Relaxed structures: AgInS2

In AgInS2, one In atom in 10 was replaced by V, Cr or As. All runs used one cell of 40 atoms, in which the atoms and the lattice relaxed.

V substituting for In in AgInS2 (I-42d), 1 in 10, spin-polarized, relaxed in r2SCAN:
{"group": "I-4", "cell": {"a": 13.132, "c": 11.275}, "sites": [["Ag", "2b", 0, 0, 0.5], ["Ag", "2c", 0, 0.5, 0.25], ["Ag", "8g", 0.0944, 0.6977, 0.9923], ["Ag", "8g", 0.1001, 0.2024, 0.752], ["In", "2a", 0, 0, 0], ["In", "8g", 0.0987, 0.201, 0.2494], ["In", "8g", 0.0992, 0.6993, 0.5027], ["S", "8g", 0.0473, 0.8506, 0.1229], ["S", "8g", 0.0486, 0.3461, 0.3768], ["S", "8g", 0.0523, 0.3639, 0.8653], ["S", "8g", 0.0543, 0.8485, 0.6269], ["S", "8g", 0.2443, 0.2529, 0.1234], ["V", "2d", 0, 0.5, 0.75]]}

V substituting for In in AgInS2 (I-42d), 1 in 10, spin-polarized, relaxed in PBEsol:
{"group": "I-4", "cell": {"a": 12.91, "c": 11.29}, "sites": [["Ag", "2b", 0, 0, 0.5], ["Ag", "2c", 0, 0.5, 0.25], ["Ag", "8g", 0.0944, 0.6974, 0.992], ["Ag", "8g", 0.0997, 0.2022, 0.7521], ["In", "2a", 0, 0, 0], ["In", "8g", 0.0982, 0.2012, 0.2497], ["In", "8g", 0.0996, 0.6989, 0.503], ["S", "8g", 0.0499, 0.3493, 0.3772], ["S", "8g", 0.05, 0.3629, 0.8632], ["S", "8g", 0.0506, 0.8487, 0.1223], ["S", "8g", 0.0515, 0.85, 0.6269], ["S", "8g", 0.2471, 0.2514, 0.1241], ["V", "2d", 0, 0.5, 0.75]]}

V substituting for In in AgInS2 (I-42d), 1 in 10, spin-polarized, relaxed in r2SCAN+rVV10:
{"group": "I-4", "cell": {"a": 13.068, "c": 11.211}, "sites": [["Ag", "2b", 0, 0, 0.5], ["Ag", "2c", 0, 0.5, 0.25], ["Ag", "8g", 0.0938, 0.6975, 0.9916], ["Ag", "8g", 0.1003, 0.202, 0.7524], ["In", "2a", 0, 0, 0], ["In", "8g", 0.0987, 0.2011, 0.2493], ["In", "8g", 0.0991, 0.6996, 0.5027], ["S", "8g", 0.0477, 0.85, 0.1225], ["S", "8g", 0.049, 0.3467, 0.3769], ["S", "8g", 0.0525, 0.3635, 0.8649], ["S", "8g", 0.0537, 0.8489, 0.6272], ["S", "8g", 0.245, 0.2526, 0.1233], ["V", "2d", 0, 0.5, 0.75]]}

V substituting for In in AgInS2 (I-42d), 1 in 10, spin-polarized, relaxed in HSE06:
{"group": "I-4", "cell": {"a": 13.181, "c": 11.298}, "sites": [["Ag", "2b", 0, 0, 0.5], ["Ag", "2c", 0, 0.5, 0.25], ["Ag", "8g", 0.0959, 0.6979, 0.9938], ["Ag", "8g", 0.1, 0.2022, 0.7509], ["In", "2a", 0, 0, 0], ["In", "8g", 0.0986, 0.2009, 0.2494], ["In", "8g", 0.0992, 0.6991, 0.5027], ["S", "8g", 0.0459, 0.8516, 0.1233], ["S", "8g", 0.0475, 0.3447, 0.3764], ["S", "8g", 0.0525, 0.3644, 0.8663], ["S", "8g", 0.0559, 0.8478, 0.6265], ["S", "8g", 0.2427, 0.2537, 0.1235], ["V", "2d", 0, 0.5, 0.75]]}

Cr substituting for In in AgInS2 (I-42d), 1 in 10, spin-polarized, relaxed in r2SCAN:
{"group": "I-4", "cell": {"a": 13.184, "c": 11.158}, "sites": [["Ag", "2b", 0, 0, 0.5], ["Ag", "2c", 0, 0.5, 0.25], ["Ag", "8g", 0.0927, 0.697, 0.9884], ["Ag", "8g", 0.1016, 0.1985, 0.7508], ["Cr", "2d", 0, 0.5, 0.75], ["In", "2a", 0, 0, 0], ["In", "8g", 0.0986, 0.2029, 0.25], ["In", "8g", 0.0995, 0.6982, 0.5061], ["S", "8g", 0.046, 0.849, 0.1213], ["S", "8g", 0.0483, 0.3471, 0.3793], ["S", "8g", 0.0532, 0.3616, 0.8594], ["S", "8g", 0.0551, 0.8493, 0.6276], ["S", "8g", 0.2438, 0.2539, 0.1226]]}

Cr substituting for In in AgInS2 (I-42d), 1 in 10, spin-polarized, relaxed in PBEsol:
{"group": "I-4", "cell": {"a": 12.91, "c": 11.266}, "sites": [["Ag", "2b", 0, 0, 0.5], ["Ag", "2c", 0, 0.5, 0.25], ["Ag", "8g", 0.0938, 0.698, 0.9911], ["Ag", "8g", 0.0999, 0.203, 0.7531], ["Cr", "2d", 0, 0.5, 0.75], ["In", "2a", 0, 0, 0], ["In", "8g", 0.098, 0.2016, 0.2501], ["In", "8g", 0.0997, 0.6984, 0.504], ["S", "8g", 0.0492, 0.3637, 0.8618], ["S", "8g", 0.0501, 0.3497, 0.3781], ["S", "8g", 0.0507, 0.8485, 0.1223], ["S", "8g", 0.0513, 0.8499, 0.6273], ["S", "8g", 0.2471, 0.2517, 0.1242]]}

Cr substituting for In in AgInS2 (I-42d), 1 in 10, spin-polarized, relaxed in r2SCAN+rVV10:
{"group": "I-4", "cell": {"a": 13.129, "c": 11.074}, "sites": [["Ag", "2b", 0, 0, 0.5], ["Ag", "2c", 0, 0.5, 0.25], ["Ag", "8g", 0.092, 0.6965, 0.987], ["Ag", "8g", 0.102, 0.1973, 0.7509], ["Cr", "2d", 0, 0.5, 0.75], ["In", "2a", 0, 0, 0], ["In", "8g", 0.0987, 0.2033, 0.2499], ["In", "8g", 0.0993, 0.6984, 0.5066], ["S", "8g", 0.0462, 0.8482, 0.1205], ["S", "8g", 0.0487, 0.3478, 0.3798], ["S", "8g", 0.0537, 0.3609, 0.858], ["S", "8g", 0.0546, 0.8498, 0.628], ["S", "8g", 0.2444, 0.2538, 0.1222]]}

As substituting for In in AgInS2 (I-42d), 1 in 10, relaxed in r2SCAN:
{"group": "I-4", "cell": {"a": 13.182, "c": 11.333}, "sites": [["Ag", "2b", 0, 0, 0.5], ["Ag", "2c", 0, 0.5, 0.25], ["Ag", "8g", 0.0993, 0.6992, 0.9981], ["Ag", "8g", 0.0994, 0.2007, 0.751], ["As", "2d", 0, 0.5, 0.75], ["In", "2a", 0, 0, 0], ["In", "8g", 0.0997, 0.2002, 0.2498], ["In", "8g", 0.1004, 0.7006, 0.4996], ["S", "8g", 0.0455, 0.852, 0.1245], ["S", "8g", 0.0475, 0.3454, 0.3752], ["S", "8g", 0.0528, 0.3549, 0.8751], ["S", "8g", 0.0549, 0.8478, 0.6252], ["S", "8g", 0.2458, 0.2521, 0.1259]]}

As substituting for In in AgInS2 (I-42d), 1 in 10, relaxed in PBEsol:
{"group": "I-4", "cell": {"a": 12.966, "c": 11.342}, "sites": [["Ag", "2b", 0, 0, 0.5], ["Ag", "2c", 0, 0.5, 0.25], ["Ag", "8g", 0.0993, 0.2013, 0.7509], ["Ag", "8g", 0.0995, 0.6991, 0.9981], ["As", "2d", 0, 0.5, 0.75], ["In", "2a", 0, 0, 0], ["In", "8g", 0.0994, 0.2002, 0.2497], ["In", "8g", 0.1003, 0.7006, 0.4997], ["S", "8g", 0.0488, 0.8505, 0.1245], ["S", "8g", 0.0489, 0.3483, 0.3751], ["S", "8g", 0.0512, 0.3525, 0.875], ["S", "8g", 0.0519, 0.8494, 0.6253], ["S", "8g", 0.2486, 0.2507, 0.1259]]}

As substituting for In in AgInS2 (I-42d), 1 in 10, relaxed in r2SCAN+rVV10:
{"group": "I-4", "cell": {"a": 13.117, "c": 11.267}, "sites": [["Ag", "2b", 0, 0, 0.5], ["Ag", "2c", 0, 0.5, 0.25], ["Ag", "8g", 0.0993, 0.2006, 0.751], ["Ag", "8g", 0.0994, 0.6992, 0.9978], ["As", "2d", 0, 0.5, 0.75], ["In", "2a", 0, 0, 0], ["In", "8g", 0.0996, 0.2003, 0.2498], ["In", "8g", 0.1004, 0.7006, 0.4997], ["S", "8g", 0.0461, 0.8516, 0.1243], ["S", "8g", 0.0478, 0.346, 0.3753], ["S", "8g", 0.0526, 0.3543, 0.8749], ["S", "8g", 0.0544, 0.8482, 0.6253], ["S", "8g", 0.2464, 0.252, 0.126]]}

As substituting for In in AgInS2 (I-42d), 1 in 10, relaxed in HSE06:
{"group": "I-4", "cell": {"a": 13.221, "c": 11.359}, "sites": [["Ag", "2b", 0, 0, 0.5], ["Ag", "2c", 0, 0.5, 0.25], ["Ag", "8g", 0.0993, 0.2007, 0.7511], ["Ag", "8g", 0.0995, 0.6993, 0.9984], ["As", "2d", 0, 0.5, 0.75], ["In", "2a", 0, 0, 0], ["In", "8g", 0.0998, 0.2001, 0.2499], ["In", "8g", 0.1005, 0.7007, 0.4994], ["S", "8g", 0.044, 0.8527, 0.1245], ["S", "8g", 0.0467, 0.3439, 0.3751], ["S", "8g", 0.0535, 0.3567, 0.8751], ["S", "8g", 0.0562, 0.8471, 0.6251], ["S", "8g", 0.2446, 0.2527, 0.126]]}
